Relaxed structures: TiTa2Ge6

In TiTa2Ge6, a fraction x of the Ta atoms was replaced by Hf. Every composition used one cell of 9 atoms with 2 of these sites, and the atoms and the lattice relaxed.

TiTa2Ge6 (C222), relaxed in optPBE-vdW (VASP):
{"group": "C222", "cell": {"a": 4.996, "b": 8.676, "c": 6.834}, "sites": [["Ge", "4g", 0, 0.3381, 0], ["Ge", "8l", 0.2493, 0.0818, 0.3313], ["Ta", "4k", 0.25, 0.25, 0.6657], ["Ti", "2a", 0, 0, 0]]}

TiTa2Ge6 (C222), relaxed in HSE06 (our DFT code):
{"group": "C222", "cell": {"a": 4.925, "b": 8.561, "c": 6.745}, "sites": [["Ge", "4g", 0, 0.3398, 0], ["Ge", "8l", 0.2493, 0.4187, 0.3312], ["Ta", "4k", 0.25, 0.25, 0.6658], ["Ti", "2a", 0, 0, 0]]}

TiTa2Ge6 (C222), relaxed in HSE03 (our DFT code):
{"group": "C222", "cell": {"a": 4.931, "b": 8.569, "c": 6.754}, "sites": [["Ge", "4g", 0, 0.3395, 0], ["Ge", "8l", 0.2494, 0.4186, 0.3312], ["Ta", "4k", 0.25, 0.25, 0.6658], ["Ti", "2a", 0, 0, 0]]}

TiHfTaGe6 (P2), relaxed in PBEsol (our DFT code):
{"group": "P2", "cell": {"a": 4.945, "b": 6.828, "c": 4.956, "beta": 119.81}, "sites": [["Ge", "2e", 0.1669, 0.328, 0.8377], ["Ge", "2e", 0.3339, 0.6689, 0.1606], ["Ge", "2e", 0.3374, 0.0031, 0.6722], ["Hf", "1b", 0, 0.6651, 0.5], ["Ta", "1d", 0.5, 0.3352, 0.5], ["Ti", "1a", 0, 0.9997, 0]]}

TiHfTaGe6 (P2), relaxed in optPBE-vdW (VASP):
{"group": "P2", "cell": {"a": 5.039, "b": 6.924, "c": 5.048, "beta": 119.81}, "sites": [["Ge", "2e", 0.1655, 0.3278, 0.8372], ["Ge", "2e", 0.3333, 0.6686, 0.1608], ["Ge", "2e", 0.3368, 0.0035, 0.6707], ["Hf", "1b", 0, 0.6651, 0.5], ["Ta", "1d", 0.5, 0.3355, 0.5], ["Ti", "1a", 0, 0.9995, 0]]}

TiHfTaGe6 (P2), relaxed in HSE06 (our DFT code):
{"group": "P2", "cell": {"a": 4.97, "b": 6.841, "c": 4.982, "beta": 119.75}, "sites": [["Ge", "2e", 0.167, 0.3276, 0.838], ["Ge", "2e", 0.3348, 0.6687, 0.1597], ["Ge", "2e", 0.3391, 0.0036, 0.6746], ["Hf", "1b", 0, 0.6653, 0.5], ["Ta", "1d", 0.5, 0.335, 0.5], ["Ti", "1a", 0, 0.9999, 0]]}

TiHfTaGe6 (P2), relaxed in HSE03 (our DFT code):
{"group": "P2", "cell": {"a": 4.976, "b": 6.849, "c": 4.988, "beta": 119.75}, "sites": [["Ge", "2e", 0.1669, 0.3276, 0.838], ["Ge", "2e", 0.3347, 0.6687, 0.1599], ["Ge", "2e", 0.3389, 0.0036, 0.6742], ["Hf", "1b", 0, 0.6653, 0.5], ["Ta", "1d", 0.5, 0.335, 0.5], ["Ti", "1a", 0, 0.9999, 0]]}

TiHf2Ge6 (C222), relaxed in r2SCAN (our DFT code):
{"group": "C222", "cell": {"a": 5.036, "b": 8.772, "c": 6.937}, "sites": [["Ge", "4g", 0, 0.3349, 0], ["Ge", "8l", 0.2484, 0.4197, 0.3275], ["Hf", "4k", 0.25, 0.25, 0.6647], ["Ti", "2a", 0, 0, 0]]}

TiHf2Ge6 (C222), relaxed in PBEsol (our DFT code):
{"group": "C222", "cell": {"a": 4.997, "b": 8.699, "c": 6.911}, "sites": [["Ge", "4g", 0, 0.3344, 0], ["Ge", "8l", 0.2492, 0.4194, 0.3275], ["Hf", "4k", 0.25, 0.25, 0.6646], ["Ti", "2a", 0, 0, 0]]}

TiHf2Ge6 (C222), relaxed in optPBE-vdW (VASP):
{"group": "C222", "cell": {"a": 5.094, "b": 8.865, "c": 7.01}, "sites": [["Ge", "4g", 0, 0.3331, 0], ["Ge", "8l", 0.2499, 0.0808, 0.3272], ["Hf", "4k", 0.25, 0.25, 0.6643], ["Ti", "2a", 0, 0, 0]]}

TiHf2Ge6 (C222), relaxed in HSE06 (our DFT code):
{"group": "C222", "cell": {"a": 5.031, "b": 8.765, "c": 6.93}, "sites": [["Ge", "4g", 0, 0.3351, 0], ["Ge", "8l", 0.2485, 0.4198, 0.3269], ["Hf", "4k", 0.25, 0.25, 0.6647], ["Ti", "2a", 0, 0, 0]]}
